Relaxed structures: La2BiO2

In La2BiO2, one Bi atom in 5 was replaced by Sr or Y. All runs used one cell of 25 atoms, in which the atoms and the lattice relaxed.

Sr substituting for Bi in La2BiO2 (I4/mmm), 1 in 5, relaxed in r2SCAN:
{"group": "I4/m", "cell": {"a": 9.312, "c": 13.987}, "sites": [["Bi", "8h", 0.154, 0.68, 0.5], ["La", "4e", 0, 0, 0.3355], ["La", "16i", 0.1069, 0.6908, 0.1663], ["O", "4d", 0, 0.5, 0.25], ["O", "16i", 0.0949, 0.1957, 0.2462], ["Sr", "2a", 0, 0, 0]]}

Sr substituting for Bi in La2BiO2 (I4/mmm), 1 in 5, relaxed in PBEsol:
{"group": "I4/m", "cell": {"a": 9.201, "c": 13.745}, "sites": [["Bi", "8h", 0.1446, 0.6835, 0.5], ["La", "4e", 0, 0, 0.3357], ["La", "16i", 0.1077, 0.6902, 0.165], ["O", "4d", 0, 0.5, 0.25], ["O", "16i", 0.095, 0.1962, 0.2445], ["Sr", "2a", 0, 0, 0]]}

Sr substituting for Bi in La2BiO2 (I4/mmm), 1 in 5, relaxed in HSE06:
{"group": "I4/m", "cell": {"a": 9.286, "c": 13.999}, "sites": [["Bi", "8h", 0.1545, 0.6799, 0.5], ["La", "4e", 0, 0, 0.335], ["La", "16i", 0.1066, 0.6913, 0.1668], ["O", "4d", 0, 0.5, 0.25], ["O", "16i", 0.095, 0.1957, 0.2465], ["Sr", "2a", 0, 0, 0]]}

Y substituting for Bi in La2BiO2 (I4/mmm), 1 in 5, relaxed in r2SCAN:
{"group": "I4/m", "cell": {"a": 9.275, "c": 14.474}, "sites": [["Bi", "8h", 0.1697, 0.3211, 0], ["La", "4e", 0, 0, 0.3382], ["La", "16i", 0.0997, 0.6996, 0.1698], ["O", "4d", 0, 0.5, 0.25], ["O", "16i", 0.0977, 0.1964, 0.2555], ["Y", "2a", 0, 0, 0]]}

Y substituting for Bi in La2BiO2 (I4/mmm), 1 in 5, relaxed in PBEsol:
{"group": "I4/m", "cell": {"a": 9.142, "c": 14.297}, "sites": [["Bi", "8h", 0.1709, 0.6718, 0.5], ["La", "4e", 0, 0, 0.3392], ["La", "16i", 0.0997, 0.6997, 0.1689], ["O", "4d", 0, 0.5, 0.25], ["O", "16i", 0.0979, 0.1968, 0.2549], ["Y", "2a", 0, 0, 0]]}

Y substituting for Bi in La2BiO2 (I4/mmm), 1 in 5, relaxed in r2SCAN+D3(BJ):
{"group": "I4/m", "cell": {"a": 9.221, "c": 14.366}, "sites": [["Bi", "8h", 0.1714, 0.3258, 0], ["La", "4e", 0, 0, 0.3394], ["La", "16i", 0.1001, 0.6991, 0.1689], ["O", "4d", 0, 0.5, 0.25], ["O", "16i", 0.0975, 0.1965, 0.2551], ["Y", "2a", 0, 0, 0]]}

Y substituting for Bi in La2BiO2 (I4/mmm), 1 in 5, relaxed in HSE06:
{"group": "I4/m", "cell": {"a": 9.262, "c": 14.467}, "sites": [["Bi", "8h", 0.1689, 0.3191, 0], ["La", "4e", 0, 0, 0.3376], ["La", "16i", 0.0993, 0.7001, 0.1705], ["O", "4d", 0, 0.5, 0.25], ["O", "16i", 0.0978, 0.1964, 0.2558], ["Y", "2a", 0, 0, 0]]}
